Cu2HgO3 (C2/m)

This crystal was derived from HgO (P3221) by replacing 66.7% of the Hg by Mg in an ordered pattern, then replacing Mg by Cu.

We optimised the atoms and lattice with plane-wave r2SCAN in VASP, keeping the symmetry. For comparison we relaxed it with PBEsol (VASP) and the machine-learned potential MACE-MPA-0.

Computing times, on virtual CPUs of a shared Intel Xeon server
Method | k-points | One run
r2SCAN (VASP) | 10×6×10 | 4.7 min on 16 CPUs
PBEsol (VASP) | 10×6×10 | 3.2 min on 6 CPUs
MACE-MPA-0 | n/a | under 1 s on 1 CPU
One run is the wall time to compute the 12-atom cell from scratch, at fixed geometry with those k-points, plus any analysis of its bands, orbitals and charges, which differs between methods.

An atom moved by 0.8 Å as the cell relaxed, so its bonds may not be those that it was built with. The cell's proportions changed by 48% as it relaxed. A machine-learned potential finds that this structure, once disturbed, distorts and gains at least 62 meV per atom. The density of states is a broadened average over interpolated bands, and can be 20% or more from the value at the Fermi level itself.

{"space_group": "C2/m (No. 12)", "abc_angstrom": [17.026, 2.865, 5.848], "angles": [90, 92.89, 90], "sites": [["O", "4i", 0.643, 0, 0.2416], ["O", "4i", 0.2043, 0, 0.7734], ["O", "2b", 0, 0.5, 0], ["O", "2c", 0, 0, 0.5], ["Cu", "4i", 0.0662, 0, 0.1467], ["Hg", "4i", 0.4027, 0, 0.3458], ["Cu", "4i", 0.2218, 0, 0.2264]]}

Method | Formation energy (eV/atom) | Volume per atom (Å³) | Density of states within 0.4 eV of E_F (states/eV per atom)
r2SCAN | −0.438 | 11.87 | 0.43
PBEsol | −0.364 | 11.61 | 0.56
MACE-MPA-0 | −0.438 | 12.43 | n/a

It has no band gap in r2SCAN, and the states at the Fermi level are mainly Cu d and O p. The hybrid HSE06 in the program VASP has no result, as it failed a test of convergence.

At 0 K, MACE-MPA-0 finds it unstable against strain.